Crystal record: Li2SbPO6 (R-3)

This crystal was modelled from Li2TaNbO6 (R-3; itself made from LiNbO3 by substitution) by replacing Ta by Sb, then replacing Nb by P.

PBEsol: plane-wave DFT (Quantum ESPRESSO), gave the structure
HSE06: hybrid DFT (VASP), at the PBEsol geometry
PET-MAD-S 1.6: machine-learned potential, relaxed for itself
r2SCAN+rVV10: meta-GGA DFT (VASP), relaxed for itself

Computing times, on virtual CPUs of a shared server
Method | k-points | One run
PBEsol (Quantum ESPRESSO) | 6×6×6 | 2 min on 1 CPU
r2SCAN+rVV10 (VASP) | 6×6×6 | not given
HSE06 (VASP) | 4×4×4 | not given
PET-MAD-S 1.6 | n/a | under 1 s on 1 CPU
One run is the wall time to compute the 10-atom cell from scratch, at fixed geometry with those k-points, plus any analysis of its bands, orbitals and charges, which differs between methods.

The formation energy's elemental references include orthorhombic P. In PBEsol, the valence edge lies off the points of symmetry and was only roughly located, which at times puts the hole mass 10% or more off.

Property | Method and value
Band gap (eV) | PBEsol gives 2.32, HSE06 gives 3.91, r2SCAN+rVV10 gives 3.12
Formation energy (eV/atom) | PBEsol gives −1.830, r2SCAN+rVV10 gives −2.019
Volume per atom (Å³) | PBEsol gives 8.84, PET-MAD-S 1.6 gives 8.73, r2SCAN+rVV10 gives 8.65
Bulk modulus (GPa) | PBEsol gives 179, PET-MAD-S 1.6 gives 190
Harmonic-mean electron mass (m_e) | PBEsol gives 0.627, r2SCAN+rVV10 gives 0.608
Harmonic-mean hole mass (m_e) | PBEsol gives 2.18, r2SCAN+rVV10 gives 2.09

In PBEsol the gap is indirect; the valence edge is mainly O p; the conduction edge is mainly O p and Sb s.

At 0 K, PBEsol finds no imaginary vibration at the zone centre.

The crystal is trigonal, R-3 (No. 148, hexagonal axes), with a = 4.867 Å, c = 12.930 Å. Its sites are Li 6c (0, 0, 0.2831); O 18f (0.2720, 0.3093, 0.0750); P 3a (0, 0, 0); Sb 3b (0, 0, 1/2). Li has 6 O at 1.89 to 2.28 Å; Sb has 6 O at 2.00 Å; P has 6 O at 1.72 Å.